Relaxed structures: La2IrAu3Ga4

One point defect at a time was put into La2IrAu3Ga4: Ga vacancy (site 1 of 3); Au-on-Ga antisite (site 2 of 3); Au vacancy (5-fold site). The perfect cell has 30 atoms. Its lattice was held, and the atoms relaxed.

La2IrAu3Ga4 (P-4m2), relaxed in r2SCAN:
{"group": "P-4m2", "cell": {"a": 4.385, "c": 10.542}, "sites": [["Au", "1b", 0.5, 0.5, 0], ["Au", "2g", 0, 0.5, 0.6346], ["Ga", "1c", 0.5, 0.5, 0.5], ["Ga", "1d", 0, 0, 0.5], ["Ga", "2g", 0, 0.5, 0.8768], ["Ir", "1a", 0, 0, 0], ["La", "2g", 0, 0.5, 0.2479]]}

La2IrAu3Ga4 (P-4m2), relaxed in PBEsol:
{"group": "P-4m2", "cell": {"a": 4.349, "c": 10.471}, "sites": [["Au", "1b", 0.5, 0.5, 0], ["Au", "2g", 0, 0.5, 0.6345], ["Ga", "1c", 0.5, 0.5, 0.5], ["Ga", "1d", 0, 0, 0.5], ["Ga", "2g", 0, 0.5, 0.875], ["Ir", "1a", 0, 0, 0], ["La", "2g", 0, 0.5, 0.2472]]}

La2IrAu3Ga4 (P-4m2), relaxed in r2SCAN+rVV10:
{"group": "P-4m2", "cell": {"a": 4.362, "c": 10.507}, "sites": [["Au", "1b", 0.5, 0.5, 0], ["Au", "2g", 0, 0.5, 0.6344], ["Ga", "1c", 0.5, 0.5, 0.5], ["Ga", "1d", 0, 0, 0.5], ["Ga", "2g", 0, 0.5, 0.8759], ["Ir", "1a", 0, 0, 0], ["La", "2g", 0, 0.5, 0.2483]]}

A neutral Ga vacancy (site 1 of 3) in La2IrAu3Ga4 (P-4m2), 30-atom cell, relaxed in r2SCAN:
{"group": "C222", "cell": {"a": 6.201, "b": 18.603, "c": 10.542}, "sites": [["Au", "2b", 0, 0.5, 0], ["Au", "4g", 0, 0.1568, 0], ["Au", "4k", 0.25, 0.25, 0.651], ["Au", "8l", 0.25, 0.4143, 0.3761], ["Ga", "2d", 0, 0, 0.5], ["Ga", "4h", 0, 0.1763, 0.5], ["Ga", "4h", 0, 0.3287, 0.5], ["Ga", "4k", 0.25, 0.25, 0.8929], ["Ga", "8l", 0.249, 0.4217, 0.1324], ["Ir", "2a", 0, 0, 0], ["Ir", "4g", 0, 0.3394, 0], ["La", "4k", 0.25, 0.25, 0.2332], ["La", "8l", 0.2461, 0.4178, 0.7421]]}

A neutral Ga vacancy (site 1 of 3) in La2IrAu3Ga4 (P-4m2), 30-atom cell, relaxed in PBEsol:
{"group": "C222", "cell": {"a": 6.151, "b": 18.452, "c": 10.471}, "sites": [["Au", "2b", 0, 0.5, 0], ["Au", "4g", 0, 0.1566, 0], ["Au", "4k", 0.25, 0.25, 0.6511], ["Au", "8l", 0.2458, 0.4153, 0.3775], ["Ga", "2d", 0, 0, 0.5], ["Ga", "4h", 0, 0.1751, 0.5], ["Ga", "4h", 0, 0.3279, 0.5], ["Ga", "4k", 0.25, 0.25, 0.8924], ["Ga", "8l", 0.2496, 0.4219, 0.1351], ["Ir", "2a", 0, 0, 0], ["Ir", "4g", 0, 0.3403, 0], ["La", "4k", 0.25, 0.25, 0.2319], ["La", "8l", 0.2469, 0.4174, 0.7432]]}

A neutral Ga vacancy (site 1 of 3) in La2IrAu3Ga4 (P-4m2), 30-atom cell, relaxed in r2SCAN+rVV10:
{"group": "C222", "cell": {"a": 6.169, "b": 18.506, "c": 10.507}, "sites": [["Au", "2b", 0, 0.5, 0], ["Au", "4g", 0, 0.1569, 0], ["Au", "4k", 0.25, 0.25, 0.651], ["Au", "8l", 0.2481, 0.4147, 0.3768], ["Ga", "2d", 0, 0, 0.5], ["Ga", "4h", 0, 0.176, 0.5], ["Ga", "4h", 0, 0.3282, 0.5], ["Ga", "4k", 0.25, 0.25, 0.8924], ["Ga", "8l", 0.2493, 0.4217, 0.1335], ["Ir", "2a", 0, 0, 0], ["Ir", "4g", 0, 0.3396, 0], ["La", "4k", 0.25, 0.25, 0.2338], ["La", "8l", 0.2462, 0.4178, 0.7415]]}

A neutral Au-on-Ga antisite (site 2 of 3) in La2IrAu3Ga4 (P-4m2), 30-atom cell, relaxed in r2SCAN:
{"group": "C222", "cell": {"a": 6.201, "b": 18.603, "c": 10.542}, "sites": [["Au", "2b", 0, 0.5, 0], ["Au", "2d", 0, 0, 0.5], ["Au", "4g", 0, 0.1628, 0], ["Au", "4k", 0.25, 0.25, 0.6434], ["Au", "8l", 0.2331, 0.4103, 0.3642], ["Ga", "2c", 0, 0.5, 0.5], ["Ga", "4h", 0, 0.1679, 0.5], ["Ga", "4h", 0, 0.3256, 0.5], ["Ga", "4k", 0.25, 0.25, 0.8844], ["Ga", "8l", 0.2498, 0.4189, 0.1251], ["Ir", "2a", 0, 0, 0], ["Ir", "4g", 0, 0.3361, 0], ["La", "4k", 0.25, 0.25, 0.2386], ["La", "8l", 0.2464, 0.0827, 0.7486]]}

A neutral Au-on-Ga antisite (site 2 of 3) in La2IrAu3Ga4 (P-4m2), 30-atom cell, relaxed in PBEsol:
{"group": "C222", "cell": {"a": 6.151, "b": 18.452, "c": 10.471}, "sites": [["Au", "2b", 0, 0.5, 0], ["Au", "2d", 0, 0, 0.5], ["Au", "4g", 0, 0.166, 0], ["Au", "4k", 0.25, 0.25, 0.6378], ["Au", "8l", 0.2328, 0.4119, 0.3617], ["Ga", "2c", 0, 0.5, 0.5], ["Ga", "4h", 0, 0.165, 0.5], ["Ga", "4h", 0, 0.3284, 0.5], ["Ga", "4k", 0.25, 0.25, 0.8774], ["Ga", "8l", 0.2498, 0.0827, 0.1238], ["Ir", "2a", 0, 0, 0], ["Ir", "4g", 0, 0.3342, 0], ["La", "4k", 0.25, 0.25, 0.2428], ["La", "8l", 0.2456, 0.0825, 0.7514]]}

A neutral Au-on-Ga antisite (site 2 of 3) in La2IrAu3Ga4 (P-4m2), 30-atom cell, relaxed in r2SCAN+rVV10:
{"group": "C222", "cell": {"a": 6.169, "b": 18.506, "c": 10.507}, "sites": [["Au", "2b", 0, 0.5, 0], ["Au", "2d", 0, 0, 0.5], ["Au", "4g", 0, 0.1628, 0], ["Au", "4k", 0.25, 0.25, 0.6434], ["Au", "8l", 0.2331, 0.4104, 0.3644], ["Ga", "2c", 0, 0.5, 0.5], ["Ga", "4h", 0, 0.1679, 0.5], ["Ga", "4h", 0, 0.3256, 0.5], ["Ga", "4k", 0.25, 0.25, 0.8837], ["Ga", "8l", 0.2497, 0.419, 0.1258], ["Ir", "2a", 0, 0, 0], ["Ir", "4g", 0, 0.3361, 0], ["La", "4k", 0.25, 0.25, 0.239], ["La", "8l", 0.2462, 0.0826, 0.7482]]}

A neutral Au vacancy (5-fold site) in La2IrAu3Ga4 (P-4m2), 30-atom cell, relaxed in r2SCAN:
29
Lattice="-4.3848 4.3848 0 -8.7697 -4.3848 0 0 0 10.5416" pbc="T T T"
Ga -10.962 0 1.288
Ga -6.571 0.006 1.303
Ga -2.199 -0.006 1.303
La -8.77 -2.192 2.513
La -8.763 2.192 2.619
La -4.392 2.193 2.619
Au -10.962 0 3.883
Au -6.613 -0.038 3.872
Au -2.157 0.038 3.872
Ga -4.385 0 5.26
Ga -6.577 2.192 5.255
Ga -8.764 -4.115 5.401
Ga -10.695 -2.186 5.413
Ga -6.844 -2.198 5.413
Ga -8.775 -0.27 5.401
Au -8.858 2.106 6.572
Au -4.297 2.279 6.572
La -6.571 0.009 7.905
La -2.199 -0.009 7.905
La -10.962 0 7.97
Ga -8.77 -2.192 9.249
Ga -4.362 -2.178 9.174
Ga -4.407 2.178 9.174
Au -6.536 -2.179 10.526
Ir -8.766 0.014 10.512
Ir -4.385 0 10.509
Au -6.577 2.192 10.537
Au -2.234 2.179 10.526
Ir -4.389 4.371 10.512

A neutral Au vacancy (5-fold site) in La2IrAu3Ga4 (P-4m2), 30-atom cell, relaxed in PBEsol:
29
Lattice="-4.3493 4.3493 0 -8.6986 -4.3492 0 0 0 10.471" pbc="T T T"
Ga -10.873 0 1.311
Ga -6.538 -0.005 1.303
Ga -2.161 0.005 1.303
La -8.699 -2.175 2.525
La -4.348 -2.168 2.567
La -4.351 2.168 2.567
Au -6.563 -0.04 3.845
Au -2.135 0.04 3.845
Au -10.873 0 3.884
Ga -4.349 0 5.222
Ga -6.524 2.175 5.219
Ga -8.699 -4.091 5.388
Ga -10.614 -2.176 5.399
Ga -6.783 -2.174 5.399
Ga -8.699 -0.259 5.388
Au -8.781 2.097 6.547
Au -4.267 2.253 6.547
La -10.873 0 7.915
La -6.502 0.025 7.871
La -2.197 -0.025 7.871
Ga -8.699 -2.175 9.021
Ga -8.7 2.171 9.126
Ga -4.348 2.179 9.126
Ir -8.691 -4.327 10.419
Au -10.851 -2.176 10.441
Au -6.546 -2.173 10.441
Ir -8.706 -0.022 10.419
Ir -4.349 0 10.456
Au -6.524 2.175 10.469

A neutral Au vacancy (5-fold site) in La2IrAu3Ga4 (P-4m2), 30-atom cell, relaxed in r2SCAN+rVV10:
29
Lattice="-4.362 4.362 0 -8.724 -4.362 0 0 0 10.5072" pbc="T T T"
Ga -10.905 0 1.292
Ga -6.537 0.005 1.308
Ga -2.187 -0.005 1.308
La -8.724 -2.181 2.513
La -8.72 2.18 2.617
La -4.366 2.182 2.617
Au -10.905 0 3.874
Au -6.58 -0.04 3.861
Au -2.144 0.04 3.861
Ga -4.362 0 5.241
Ga -6.543 2.181 5.235
Ga -8.719 -4.092 5.389
Ga -10.638 -2.175 5.399
Ga -6.811 -2.187 5.399
Ga -8.729 -0.27 5.389
Au -8.811 2.096 6.55
Au -4.276 2.266 6.55
La -10.905 0 7.941
La -6.534 0.01 7.873
La -2.19 -0.01 7.873
Ga -4.343 -2.17 9.14
Ga -4.381 2.17 9.14
Ga -8.724 -2.181 9.182
Au -6.513 -2.167 10.49
Ir -8.72 0.009 10.473
Ir -4.362 0 10.476
Au -6.543 2.181 10.505
Au -2.211 2.167 10.49
Ir -4.366 4.353 10.473
